Trigonal Ir4GeSi3 from first principles

Ir4GeSi3 was built from Co4GeSi3 (R3; itself made from CoSi by substitution) by replacing Co by Ir.

Method
PBE: plane-wave DFT (VASP), gave the structure
MACE-MPA-0: machine-learned potential, relaxed for itself

Computing times, on virtual CPUs of a shared server
Method | k-points | One run
PBE (VASP) | 8×8×8 | 3.3 min on 1 CPU
MACE-MPA-0 | n/a | under 1 s on 1 CPU
One run is the wall time to compute the 8-atom cell from scratch, at fixed geometry with those k-points, plus any analysis of its bands, orbitals and charges, which differs between methods.

The density of states is a broadened average over interpolated bands, and can be 20% or more from the value at the Fermi level itself. The orbitals' densities at the program's own Fermi level add up to more than the PBE density of states. Two such values in three are over 10% too low, and some by half.

Structure
The crystal is trigonal (R3). Its primitive cell in POSCAR format:
Ir4GeSi3
1.0
3.389 1.9566 2.7962
-3.389 1.9566 2.7962
0 -3.9132 2.7962
Si Ir Ge
3 4 1
Direct
0.8389 0.1611 0.3372
0.1611 0.3372 0.8389
0.3372 0.8389 0.1611
0.1683 0.8377 0.6696
0.8377 0.6696 0.1683
0.3268 0.3268 0.3268
0.6696 0.1683 0.8377
0.6604 0.6604 0.6604

Properties
Method | Formation energy (eV/atom) | Volume per atom (Å³) | Bulk modulus (GPa) | Density of states at E_F (states/eV per atom)
PBE | −0.457 | 13.91 | n/a | 0.10
MACE-MPA-0 | −0.479 | 13.55 | 272 | n/a

It has no band gap in PBE, and the states at the Fermi level are mainly Ir d.

Stability
At 0 K, MACE-MPA-0 finds no imaginary vibration in a supercell of 64 atoms.